Relaxed structures: YNi2Zn4

The outermost plane of Zn on both faces of a (100) film of YNi2Zn4 was replaced by Mg, Ag or Hg. The film has 21 atoms in its cell. They relaxed, at the in-plane lattice that an earlier step gave it.

A (100) film of YNi2Zn4, about 10 Å thick (on the ordered crystal's own axes), relaxed in PBEsol:
21
Lattice="6.3372 0 0 0 4.9541 0 0 0 21.7921" pbc="T T F"
Zn 1.369 0 6.501
Zn 4.969 0 6.501
Y 3.169 2.477 7.32
Ni 0 1.28 8.049
Ni 0 3.674 8.049
Zn 1.983 0 8.92
Zn 4.355 0 8.92
Zn 1.395 2.477 9.659
Zn 4.943 2.477 9.659
Y 0 0 10.896
Ni 3.169 1.201 10.896
Ni 3.169 3.753 10.896
Zn 1.395 2.477 12.133
Zn 4.943 2.477 12.133
Zn 1.983 0 12.873
Zn 4.355 0 12.873
Ni 0 1.28 13.743
Ni 0 3.674 13.743
Y 3.169 2.477 14.472
Zn 1.369 0 15.292
Zn 4.969 0 15.292

A (100) film of YNi2Zn4, about 10 Å thick (on the ordered crystal's own axes), relaxed in r2SCAN:
21
Lattice="6.3372 0 0 0 4.9541 0 0 0 21.7921" pbc="T T F"
Zn 1.345 0 6.471
Zn 4.992 0 6.471
Y 3.169 2.477 7.25
Ni 0 1.289 8.031
Ni 0 3.666 8.031
Zn 1.981 0 8.893
Zn 4.356 0 8.893
Zn 1.41 2.477 9.649
Zn 4.928 2.477 9.649
Y 0 0 10.896
Ni 3.169 1.194 10.896
Ni 3.169 3.76 10.896
Zn 1.41 2.477 12.143
Zn 4.928 2.477 12.143
Zn 1.981 0 12.9
Zn 4.356 0 12.9
Ni 0 1.289 13.761
Ni 0 3.666 13.761
Y 3.169 2.477 14.542
Zn 1.345 0 15.321
Zn 4.992 0 15.321

A (100) film of YNi2Zn4, about 10 Å thick (on the ordered crystal's own axes), with Mg for the outermost Zn, relaxed in PBEsol:
21
Lattice="6.3372 0 0 0 4.9541 0 0 0 21.791" pbc="T T F"
Mg 1.501 0 6.199
Mg 4.837 0 6.199
Y 3.169 2.477 7.554
Ni 0 1.256 8
Ni 0 3.698 8
Zn 1.974 0 8.888
Zn 4.363 0 8.888
Zn 1.323 2.477 9.68
Zn 5.014 2.477 9.68
Y 0 0 10.896
Ni 3.169 1.216 10.896
Ni 3.169 3.738 10.896
Zn 1.323 2.477 12.111
Zn 5.014 2.477 12.111
Zn 1.974 0 12.903
Zn 4.363 0 12.903
Ni 0 1.256 13.791
Ni 0 3.698 13.791
Y 3.169 2.477 14.237
Mg 1.501 0 15.592
Mg 4.837 0 15.592

A (100) film of YNi2Zn4, about 10 Å thick (on the ordered crystal's own axes), with Mg for the outermost Zn, relaxed in r2SCAN:
21
Lattice="6.3372 0 0 0 4.9541 0 0 0 21.791" pbc="T T F"
Mg 1.491 0 6.163
Mg 4.846 0 6.163
Y 3.169 2.477 7.505
Ni 0 1.266 7.967
Ni 0 3.688 7.967
Zn 1.971 0 8.862
Zn 4.367 0 8.862
Zn 1.33 2.477 9.672
Zn 5.007 2.477 9.672
Y 0 0 10.896
Ni 3.169 1.21 10.896
Ni 3.169 3.744 10.896
Zn 1.33 2.477 12.119
Zn 5.007 2.477 12.119
Zn 1.971 0 12.929
Zn 4.367 0 12.929
Ni 0 1.266 13.824
Ni 0 3.688 13.824
Y 3.169 2.477 14.286
Mg 1.491 0 15.628
Mg 4.846 0 15.628

A (100) film of YNi2Zn4, about 10 Å thick (on the ordered crystal's own axes), with Ag for the outermost Zn, relaxed in PBEsol:
21
Lattice="6.3372 0 0 0 4.9541 0 0 0 21.791" pbc="T T F"
Ag 1.683 0 6.365
Ag 4.654 0 6.365
Y 3.169 2.477 7.393
Ni 0 1.24 8.03
Ni 0 3.714 8.03
Zn 1.966 0 8.938
Zn 4.371 0 8.938
Zn 1.344 2.477 9.665
Zn 4.993 2.477 9.665
Y 0 0 10.896
Ni 3.169 1.217 10.896
Ni 3.169 3.737 10.896
Zn 1.344 2.477 12.126
Zn 4.993 2.477 12.126
Zn 1.966 0 12.853
Zn 4.371 0 12.853
Ni 0 1.24 13.762
Ni 0 3.714 13.762
Y 3.169 2.477 14.398
Ag 1.683 0 15.426
Ag 4.654 0 15.426

A (100) film of YNi2Zn4, about 10 Å thick (on the ordered crystal's own axes), with Ag for the outermost Zn, relaxed in r2SCAN:
21
Lattice="6.3372 0 0 0 4.9541 0 0 0 21.791" pbc="T T F"
Ag 1.64 0 6.291
Ag 4.697 0 6.291
Y 3.169 2.477 7.329
Ni 0 1.245 8.019
Ni 0 3.709 8.019
Zn 1.967 0 8.902
Zn 4.37 0 8.902
Zn 1.358 2.477 9.655
Zn 4.979 2.477 9.655
Y 0 0 10.896
Ni 3.169 1.21 10.896
Ni 3.169 3.744 10.896
Zn 1.358 2.477 12.136
Zn 4.979 2.477 12.136
Zn 1.967 0 12.889
Zn 4.37 0 12.889
Ni 0 1.245 13.772
Ni 0 3.709 13.772
Y 3.169 2.477 14.462
Ag 1.64 0 15.5
Ag 4.697 0 15.5

A (100) film of YNi2Zn4, about 10 Å thick (on the ordered crystal's own axes), with Hg for the outermost Zn, relaxed in PBEsol:
21
Lattice="6.3372 0 0 0 4.9541 0 0 0 21.791" pbc="T T F"
Hg 1.523 0 6.186
Hg 4.814 0 6.186
Y 3.169 2.477 7.287
Ni 0 1.26 8.091
Ni 0 3.695 8.091
Zn 1.985 0 8.921
Zn 4.352 0 8.921
Zn 1.412 2.477 9.651
Zn 4.925 2.477 9.651
Y 0 0 10.896
Ni 3.169 1.208 10.896
Ni 3.169 3.746 10.896
Zn 1.412 2.477 12.14
Zn 4.925 2.477 12.14
Zn 1.985 0 12.87
Zn 4.352 0 12.87
Ni 0 1.26 13.7
Ni 0 3.695 13.7
Y 3.169 2.477 14.504
Hg 1.523 0 15.605
Hg 4.814 0 15.605

A (100) film of YNi2Zn4, about 10 Å thick (on the ordered crystal's own axes), with Hg for the outermost Zn, relaxed in r2SCAN:
21
Lattice="6.3372 0 0 0 4.9541 0 0 0 21.791" pbc="T T F"
Hg 1.5 0 6.103
Hg 4.837 0 6.103
Y 3.169 2.477 7.215
Ni 0 1.268 8.089
Ni 0 3.686 8.089
Zn 1.985 0 8.882
Zn 4.352 0 8.882
Zn 1.438 2.477 9.637
Zn 4.899 2.477 9.637
Y 0 0 10.896
Ni 3.169 1.198 10.896
Ni 3.169 3.756 10.896
Zn 1.438 2.477 12.154
Zn 4.899 2.477 12.154
Zn 1.985 0 12.909
Zn 4.352 0 12.909
Ni 0 1.268 13.702
Ni 0 3.686 13.702
Y 3.169 2.477 14.576
Hg 1.5 0 15.688
Hg 4.837 0 15.688
